Relaxed structures: Pt2SSe3

Biaxial strain was applied to a sheet of Pt2SSe3 in its plane. Positive strain is tensile. Only the atoms relaxed in the strained cells.

A sheet of Pt2SSe3, relaxed in PBEsol (VASP):
6
Lattice="3.6554 0 0 0 6.3326 0 0 0 15.6721" pbc="T T F"
Se 1.828 2.117 6.495
S 0 5.27 6.65
Pt 0 3.19 7.822
Pt 1.828 6.309 7.812
Se 0 1.06 9.094
Se 1.828 4.218 9.164

A sheet of Pt2SSe3, -2% biaxial strain in its plane, relaxed in PBEsol (VASP):
6
Lattice="3.5814 0 0 0 6.2053 0 0 0 15.6721" pbc="T T F"
Se 1.791 2.073 6.45
S 0 5.165 6.608
Pt 0 3.126 7.82
Pt 1.791 6.182 7.81
Se 0 1.039 9.14
Se 1.791 4.134 9.208

A sheet of Pt2SSe3, -1% biaxial strain in its plane, relaxed in PBEsol (VASP):
6
Lattice="3.6179 0 0 0 6.2687 0 0 0 15.6721" pbc="T T F"
Se 1.809 2.095 6.473
S 0 5.217 6.629
Pt 0 3.158 7.821
Pt 1.809 6.245 7.811
Se 0 1.049 9.117
Se 1.809 4.176 9.186

A sheet of Pt2SSe3, +1% biaxial strain in its plane, relaxed in PBEsol (VASP):
6
Lattice="3.691 0 0 0 6.3953 0 0 0 15.6721" pbc="T T F"
Se 1.846 2.138 6.516
S 0 5.321 6.67
Pt 0 3.222 7.822
Pt 1.846 6.372 7.813
Se 0 1.071 9.073
Se 1.846 4.26 9.143

A sheet of Pt2SSe3, +2% biaxial strain in its plane, relaxed in PBEsol (VASP):
6
Lattice="3.7276 0 0 0 6.4586 0 0 0 15.6721" pbc="T T F"
Se 1.864 2.16 6.536
S 0 5.373 6.69
Pt 0 3.254 7.823
Pt 1.864 6.435 7.813
Se 0 1.081 9.051
Se 1.864 4.302 9.123
